Relaxed structures: Ga4PSb3

In Ga4PSb3, one Sb atom in 12 (site 2 of 3) was replaced by Si or Sn. All runs used one cell of 32 atoms, in which the atoms and the lattice relaxed.

Si substituting for Sb (site 2 of 3) in Ga4PSb3 (R3m), 1 in 12, relaxed in r2SCAN:
{"group": "R3m", "cell": {"a": 8.369, "c": 41.31}, "sites": [["Ga", "3a", 0, 0, 0.249], ["Ga", "3a", 0, 0, 0.4953], ["Ga", "3a", 0, 0, 0.7545], ["Ga", "3a", 0, 0, 0.9958], ["Ga", "9b", 0.0009, 0.5004, 0.7544], ["Ga", "9b", 0.0014, 0.5007, 0.4949], ["Ga", "9b", 0.0024, 0.5012, 0.0009], ["Ga", "9b", 0.1788, 0.3576, 0.5834], ["P", "3a", 0, 0, 0.4379], ["P", "9b", 0.0001, 0.5, 0.4379], ["Sb", "3a", 0, 0, 0.1851], ["Sb", "3a", 0, 0, 0.6904], ["Sb", "9b", 0.0062, 0.5031, 0.6901], ["Sb", "9b", 0.1671, 0.3341, 0.5192], ["Sb", "9b", 0.169, 0.3379, 0.2707], ["Si", "3a", 0, 0, 0.9375]]}

Si substituting for Sb (site 2 of 3) in Ga4PSb3 (R3m), 1 in 12, relaxed in PBEsol:
{"group": "R3m", "cell": {"a": 8.338, "c": 41.188}, "sites": [["Ga", "3a", 0, 0, 0.2491], ["Ga", "3a", 0, 0, 0.4952], ["Ga", "3a", 0, 0, 0.7546], ["Ga", "3a", 0, 0, 0.9958], ["Ga", "9b", 0.0009, 0.5004, 0.7546], ["Ga", "9b", 0.0013, 0.5007, 0.4948], ["Ga", "9b", 0.0027, 0.5013, 0.0009], ["Ga", "9b", 0.1789, 0.3578, 0.5833], ["P", "3a", 0, 0, 0.4378], ["P", "9b", 0.0001, 0.5, 0.4377], ["Sb", "3a", 0, 0, 0.1852], ["Sb", "3a", 0, 0, 0.6905], ["Sb", "9b", 0.0066, 0.5033, 0.6902], ["Sb", "9b", 0.167, 0.334, 0.5193], ["Sb", "9b", 0.1693, 0.3386, 0.2707], ["Si", "3a", 0, 0, 0.9375]]}

Sn substituting for Sb (site 2 of 3) in Ga4PSb3 (R3m), 1 in 12, relaxed in r2SCAN:
{"group": "R3m", "cell": {"a": 8.422, "c": 41.589}, "sites": [["Ga", "3a", 0, 0, 0.0008], ["Ga", "3a", 0, 0, 0.2485], ["Ga", "3a", 0, 0, 0.4943], ["Ga", "3a", 0, 0, 0.7548], ["Ga", "9b", 0.0001, 0.5001, 0.4948], ["Ga", "9b", 0.0009, 0.5004, 0.0013], ["Ga", "9b", 0.1671, 0.3342, 0.0881], ["Ga", "9b", 0.1693, 0.3386, 0.5812], ["P", "3a", 0, 0, 0.4378], ["P", "9b", 0.1668, 0.3335, 0.7713], ["Sb", "3a", 0, 0, 0.1848], ["Sb", "3a", 0, 0, 0.6907], ["Sb", "9b", 0.0011, 0.5006, 0.691], ["Sb", "9b", 0.0013, 0.5007, 0.1846], ["Sb", "9b", 0.1679, 0.3357, 0.2709], ["Sn", "3a", 0, 0, 0.9385]]}

Sn substituting for Sb (site 2 of 3) in Ga4PSb3 (R3m), 1 in 12, relaxed in PBEsol:
{"group": "R3m", "cell": {"a": 8.39, "c": 41.472}, "sites": [["Ga", "3a", 0, 0, 0.001], ["Ga", "3a", 0, 0, 0.2485], ["Ga", "3a", 0, 0, 0.4942], ["Ga", "3a", 0, 0, 0.7549], ["Ga", "9b", 0, 0.5, 0.4946], ["Ga", "9b", 0.0008, 0.5004, 0.0013], ["Ga", "9b", 0.1671, 0.3343, 0.0883], ["Ga", "9b", 0.1695, 0.3391, 0.5811], ["P", "3a", 0, 0, 0.4377], ["P", "9b", 0.1668, 0.3336, 0.7711], ["Sb", "3a", 0, 0, 0.1849], ["Sb", "3a", 0, 0, 0.6908], ["Sb", "9b", 0.001, 0.5005, 0.6911], ["Sb", "9b", 0.0013, 0.5007, 0.1846], ["Sb", "9b", 0.1681, 0.3361, 0.271], ["Sn", "3a", 0, 0, 0.9387]]}
